Computed properties of Cd2Zn2SSe3 (Amm2)

This crystal was derived from Cd2Zn2STe3 (Amm2; itself made from CdTe by substitution) by replacing Te by Se.

Method
The geometry is from HSE06 (our DFT code, 420 eV cutoff) under symmetry constraints. Values from r2SCAN (our DFT code), r2SCAN+SOC (our DFT code) and the machine-learned potential PET-MAD-S 1.6 follow a separate relaxation.

Computing times, on virtual CPUs of a shared AMD EPYC server
Method | k-points | One run
HSE06 (our DFT code) | 5×3×3 | 61 s on 2 CPUs
r2SCAN (our DFT code) | 6×4×4 | 67 s on 1 CPU
r2SCAN+SOC (our DFT code) | 6×4×4 | 3.4 min on 4 CPUs
RS-DDH (VASP) | 3×2×2 | not given
PET-MAD-S 1.6 | n/a | under 1 s on 1 CPU
One run is the wall time to compute the 8-atom cell from scratch, at fixed geometry with those k-points, plus any analysis of its bands, orbitals and charges, which differs between methods. One run of RS-DDH (VASP) leaves out the run for its permittivity. Semilocal runs correct the energies, forces and stresses of HSE06 (our DFT code) for a coarse k-mesh, and a single run's time leaves them out.

The formation energy's elemental references include the S8 molecule.

Structure
Orthorhombic, Amm2 (No. 38), with a = 4.132 Å, b = 8.222 Å, c = 11.809 Å
S 2a (0, 0, 0.3642)
Zn 4d (0, 0.242, 0.2528)
Cd 2b (1/2, 0, 0.0001), 2b (1/2, 0, 0.4934)
Se 4e (1/2, 0.251, 0.1366), 2a (0, 0, 0.8635)

Zn has 1 S at 2.39 and 3 Se at 2.48 to 2.49 Å.

Properties
Property | HSE06 | r2SCAN | r2SCAN+SOC | PET-MAD-S 1.6
Band gap (eV) | 1.85 | 1.36 | 1.27 | n/a
Formation energy (eV/atom) | −0.815 | −0.809 | −0.808 | −0.825
Volume per atom (Å³) | 25.07 | 24.78 | 24.78 | 24.76
Bulk modulus (GPa) | n/a | n/a | n/a | 57
Harmonic-mean electron mass (m_e) | n/a | 0.124 | n/a | n/a
Harmonic-mean hole mass (m_e) | n/a | 0.29 | n/a | n/a

In HSE06 the gap is direct. LDA in the program GPAW disagrees on the band gap, giving 0.58 eV. Local-orbital LDA in the program CP2K disagrees on the band gap, giving 0.72 eV.

Stability
At 0 K, HSE06 finds no imaginary vibration at the zone centre.